Crystal record: Sc4CuAg3O8 (R-3m)

This crystal was built from ScCuO2 (R-3m) by replacing 75% of the Cu by Ag in an ordered pattern.

Structure relaxed by HSE06 in the program VASP. Relaxed separately: r2SCAN (VASP), the machine-learned potential MACE-MPA-0 and PBEsol (Quantum ESPRESSO).

Computing times, on virtual CPUs of a shared Intel Xeon server
Method | k-points | One run
HSE06 (VASP) | 3×3×3 | not given
PBEsol (Quantum ESPRESSO) | 5×5×5 | 3.1 min on 8 CPUs
r2SCAN (VASP) | 5×5×5 | not given
MACE-MPA-0 | n/a | under 1 s on 1 CPU
One run is the wall time to compute the 16-atom cell from scratch, at fixed geometry with those k-points, plus any analysis of its bands, orbitals and charges, which differs between methods. Semilocal runs correct the energies, forces and stresses of HSE06 (VASP) for a coarse k-mesh, and a single run's time leaves them out.

The HSE06 k-mesh is coarse, which can put its gap about 0.05 eV off.

Trigonal, R-3m (No. 166, hexagonal axes), with a = 6.454 Å, c = 18.200 Å
O 18h (0.5013, 0.0027, 0.1128), 6c (0, 0, 0.1043)
Sc 3b (0, 0, 1/2), 9d (0, 1/2, 1/2)
Ag 9e (0, 1/2, 0)
Cu 3a (0, 0, 0)

Sc has 6 O at 2.10 to 2.18 Å.

Property | HSE06 | r2SCAN | MACE-MPA-0 | PBEsol
Band gap (eV) | 3.43 | 2.30 | n/a | 2.05
Formation energy (eV/atom) | −2.458 | −2.541 | −2.418 | −2.348
Volume per atom (Å³) | 13.68 | 13.62 | 14.01 | 13.29
Bulk modulus (GPa) | n/a | n/a | 119 | n/a
Harmonic-mean electron mass (m_e) | n/a | 0.633 | n/a | n/a
Harmonic-mean hole mass (m_e) | n/a | 0.95 | n/a | n/a

In HSE06 the gap is indirect.

At 0 K, MACE-MPA-0 finds no imaginary vibration in a supercell of 64 atoms. Its HSE06 energy of mixing from ScCuO2 and ScAgO2 in the R-3m structure is +11 meV/atom.